Relaxed structures: W2FeB2

In W2FeB2, every Fe atom was replaced by Co or Ru. Each began in the structure of W2FeB2, and the atoms and the lattice relaxed within its symmetry.

W2FeB2 (P4/mbm), spin-polarized, relaxed in PBEsol (VASP):
{"group": "P4/mbm", "cell": {"a": 5.71, "c": 3.157}, "sites": [["B", "4h", 0.1142, 0.3858, 0.5], ["Fe", "2b", 0, 0, 0.5], ["W", "4g", 0.1784, 0.6784, 0]]}

W2CoB2 (P4/mbm), relaxed in PBEsol (VASP):
{"group": "P4/mbm", "cell": {"a": 5.632, "c": 3.212}, "sites": [["B", "4h", 0.1148, 0.3852, 0.5], ["Co", "2b", 0, 0, 0.5], ["W", "4g", 0.1787, 0.6787, 0]]}
